Relaxed structures: Be12Pd

In Be12Pd, one Pd atom in 4 was replaced by Ni, Ag or Cd. All runs used one cell of 52 atoms, in which the atoms and the lattice relaxed.

Be12Pd (I4/mmm), relaxed in r2SCAN:
{"group": "I4/mmm", "cell": {"a": 7.258, "c": 4.179}, "sites": [["Be", "8f", 0.25, 0.25, 0.25], ["Be", "8i", 0, 0.3483, 0], ["Be", "8j", 0, 0.2243, 0.5], ["Pd", "2a", 0, 0, 0]]}

Be12Pd (I4/mmm), relaxed in PBEsol:
{"group": "I4/mmm", "cell": {"a": 7.228, "c": 4.166}, "sites": [["Be", "8f", 0.25, 0.25, 0.25], ["Be", "8i", 0, 0.348, 0], ["Be", "8j", 0, 0.2244, 0.5], ["Pd", "2a", 0, 0, 0]]}

Be12Pd (I4/mmm), relaxed in HSE06:
{"group": "I4/mmm", "cell": {"a": 7.249, "c": 4.173}, "sites": [["Be", "8f", 0.25, 0.25, 0.25], ["Be", "8i", 0, 0.3466, 0], ["Be", "8j", 0, 0.2254, 0.5], ["Pd", "2a", 0, 0, 0]]}

Be12Pd (I4/mmm), relaxed in HISS:
{"group": "I4/mmm", "cell": {"a": 7.246, "c": 4.169}, "sites": [["Be", "8f", 0.25, 0.25, 0.25], ["Be", "8i", 0, 0.3464, 0], ["Be", "8j", 0, 0.2251, 0.5], ["Pd", "2a", 0, 0, 0]]}

Ni substituting for Pd in Be12Pd (I4/mmm), 1 in 4, relaxed in r2SCAN:
{"group": "I4/mmm", "cell": {"a": 10.235, "c": 8.332}, "sites": [["Be", "8h", 0.1715, 0.1715, 0], ["Be", "8h", 0.1753, 0.1753, 0.5], ["Be", "16k", 0.1741, 0.3259, 0.25], ["Be", "16l", 0.1118, 0.3874, 0], ["Be", "16m", 0.1108, 0.1108, 0.2486], ["Be", "16n", 0, 0.2483, 0.1244], ["Be", "16n", 0, 0.25, 0.3749], ["Ni", "2a", 0, 0, 0], ["Pd", "2b", 0, 0, 0.5], ["Pd", "4d", 0, 0.5, 0.25]]}

Ni substituting for Pd in Be12Pd (I4/mmm), 1 in 4, relaxed in PBEsol:
{"group": "I4/mmm", "cell": {"a": 10.194, "c": 8.308}, "sites": [["Be", "8h", 0.1713, 0.1713, 0], ["Be", "8h", 0.1751, 0.1751, 0.5], ["Be", "16k", 0.1739, 0.3261, 0.25], ["Be", "16l", 0.1119, 0.3874, 0], ["Be", "16m", 0.1109, 0.1109, 0.2488], ["Be", "16n", 0, 0.2484, 0.1245], ["Be", "16n", 0, 0.25, 0.3749], ["Ni", "2a", 0, 0, 0], ["Pd", "2b", 0, 0, 0.5], ["Pd", "4d", 0, 0.5, 0.25]]}

Ni substituting for Pd in Be12Pd (I4/mmm), 1 in 4, relaxed in HSE06:
{"group": "I4/mmm", "cell": {"a": 10.223, "c": 8.325}, "sites": [["Be", "8h", 0.1703, 0.1703, 0], ["Be", "8h", 0.1744, 0.1744, 0.5], ["Be", "16k", 0.1732, 0.3268, 0.25], ["Be", "16l", 0.1124, 0.3868, 0], ["Be", "16m", 0.1114, 0.1114, 0.2488], ["Be", "16n", 0, 0.2485, 0.1245], ["Be", "16n", 0, 0.25, 0.3749], ["Ni", "2a", 0, 0, 0], ["Pd", "2b", 0, 0, 0.5], ["Pd", "4d", 0, 0.5, 0.25]]}

Ni substituting for Pd in Be12Pd (I4/mmm), 1 in 4, relaxed in HISS:
{"group": "I4/mmm", "cell": {"a": 10.216, "c": 8.316}, "sites": [["Be", "8h", 0.1701, 0.1701, 0], ["Be", "8h", 0.1744, 0.1744, 0.5], ["Be", "16k", 0.1731, 0.3269, 0.25], ["Be", "16l", 0.1122, 0.3869, 0], ["Be", "16m", 0.1112, 0.1112, 0.2488], ["Be", "16n", 0, 0.2486, 0.1246], ["Be", "16n", 0, 0.25, 0.3749], ["Ni", "2a", 0, 0, 0], ["Pd", "2b", 0, 0, 0.5], ["Pd", "4d", 0, 0.5, 0.25]]}

Ag substituting for Pd in Be12Pd (I4/mmm), 1 in 4, relaxed in r2SCAN:
{"group": "I4/mmm", "cell": {"a": 10.295, "c": 8.395}, "sites": [["Ag", "2a", 0, 0, 0], ["Be", "8h", 0.1745, 0.1745, 0.5], ["Be", "8h", 0.1766, 0.1766, 0], ["Be", "16k", 0.1744, 0.3256, 0.25], ["Be", "16l", 0.1123, 0.3874, 0.5], ["Be", "16m", 0.1141, 0.1141, 0.2518], ["Be", "16n", 0, 0.2502, 0.3751], ["Be", "16n", 0, 0.2513, 0.1259], ["Pd", "2b", 0, 0, 0.5], ["Pd", "4d", 0, 0.5, 0.25]]}

Ag substituting for Pd in Be12Pd (I4/mmm), 1 in 4, relaxed in PBEsol:
{"group": "I4/mmm", "cell": {"a": 10.25, "c": 8.37}, "sites": [["Ag", "2a", 0, 0, 0], ["Be", "8h", 0.1742, 0.1742, 0.5], ["Be", "8h", 0.1764, 0.1764, 0], ["Be", "16k", 0.1742, 0.3258, 0.25], ["Be", "16l", 0.1124, 0.3873, 0.5], ["Be", "16m", 0.1141, 0.1141, 0.2517], ["Be", "16n", 0, 0.2502, 0.3751], ["Be", "16n", 0, 0.2514, 0.1259], ["Pd", "2b", 0, 0, 0.5], ["Pd", "4d", 0, 0.5, 0.25]]}

Ag substituting for Pd in Be12Pd (I4/mmm), 1 in 4, relaxed in HSE06:
{"group": "I4/mmm", "cell": {"a": 10.282, "c": 8.392}, "sites": [["Ag", "2a", 0, 0, 0], ["Be", "8h", 0.1739, 0.1739, 0.5], ["Be", "8h", 0.1763, 0.1763, 0], ["Be", "16k", 0.1737, 0.3263, 0.25], ["Be", "16l", 0.1128, 0.3869, 0.5], ["Be", "16m", 0.1148, 0.1148, 0.2519], ["Be", "16n", 0, 0.2502, 0.3751], ["Be", "16n", 0, 0.2513, 0.126], ["Pd", "2b", 0, 0, 0.5], ["Pd", "4d", 0, 0.5, 0.25]]}

Ag substituting for Pd in Be12Pd (I4/mmm), 1 in 4, relaxed in HISS:
{"group": "I4/mmm", "cell": {"a": 10.281, "c": 8.381}, "sites": [["Ag", "2a", 0, 0, 0], ["Be", "8h", 0.1739, 0.1739, 0.5], ["Be", "8h", 0.1762, 0.1762, 0], ["Be", "16k", 0.1736, 0.3264, 0.25], ["Be", "16l", 0.1127, 0.387, 0.5], ["Be", "16m", 0.1146, 0.1146, 0.252], ["Be", "16n", 0, 0.2503, 0.3751], ["Be", "16n", 0, 0.2513, 0.1259], ["Pd", "2b", 0, 0, 0.5], ["Pd", "4d", 0, 0.5, 0.25]]}

Cd substituting for Pd in Be12Pd (I4/mmm), 1 in 4, relaxed in r2SCAN:
{"group": "I4/mmm", "cell": {"a": 10.321, "c": 8.435}, "sites": [["Be", "8h", 0.1751, 0.1751, 0.5], ["Be", "8h", 0.1779, 0.1779, 0], ["Be", "16k", 0.1743, 0.3257, 0.25], ["Be", "16l", 0.1125, 0.3874, 0.5], ["Be", "16m", 0.1155, 0.1155, 0.2535], ["Be", "16n", 0, 0.2509, 0.3753], ["Be", "16n", 0, 0.2514, 0.1267], ["Cd", "2a", 0, 0, 0], ["Pd", "2b", 0, 0, 0.5], ["Pd", "4d", 0, 0.5, 0.25]]}

Cd substituting for Pd in Be12Pd (I4/mmm), 1 in 4, relaxed in PBEsol:
{"group": "I4/mmm", "cell": {"a": 10.275, "c": 8.41}, "sites": [["Be", "8h", 0.1749, 0.1749, 0.5], ["Be", "8h", 0.1777, 0.1777, 0], ["Be", "16k", 0.1741, 0.3259, 0.25], ["Be", "16l", 0.1126, 0.3874, 0.5], ["Be", "16m", 0.1156, 0.1156, 0.2534], ["Be", "16n", 0, 0.2508, 0.3754], ["Be", "16n", 0, 0.2516, 0.1267], ["Cd", "2a", 0, 0, 0], ["Pd", "2b", 0, 0, 0.5], ["Pd", "4d", 0, 0.5, 0.25]]}

Cd substituting for Pd in Be12Pd (I4/mmm), 1 in 4, relaxed in HSE06:
{"group": "I4/mmm", "cell": {"a": 10.304, "c": 8.439}, "sites": [["Be", "8h", 0.1749, 0.1749, 0.5], ["Be", "8h", 0.1777, 0.1777, 0], ["Be", "16k", 0.1738, 0.3262, 0.25], ["Be", "16l", 0.1131, 0.3869, 0], ["Be", "16m", 0.1162, 0.1162, 0.2536], ["Be", "16n", 0, 0.2508, 0.3754], ["Be", "16n", 0, 0.2514, 0.1268], ["Cd", "2a", 0, 0, 0], ["Pd", "2b", 0, 0, 0.5], ["Pd", "4d", 0, 0.5, 0.25]]}

Cd substituting for Pd in Be12Pd (I4/mmm), 1 in 4, relaxed in HISS:
{"group": "I4/mmm", "cell": {"a": 10.302, "c": 8.427}, "sites": [["Be", "8h", 0.1749, 0.1749, 0.5], ["Be", "8h", 0.1775, 0.1775, 0], ["Be", "16k", 0.1737, 0.3263, 0.25], ["Be", "16l", 0.1129, 0.387, 0], ["Be", "16m", 0.116, 0.116, 0.2537], ["Be", "16n", 0, 0.251, 0.3753], ["Be", "16n", 0, 0.2513, 0.1268], ["Cd", "2a", 0, 0, 0], ["Pd", "2b", 0, 0, 0.5], ["Pd", "4d", 0, 0.5, 0.25]]}
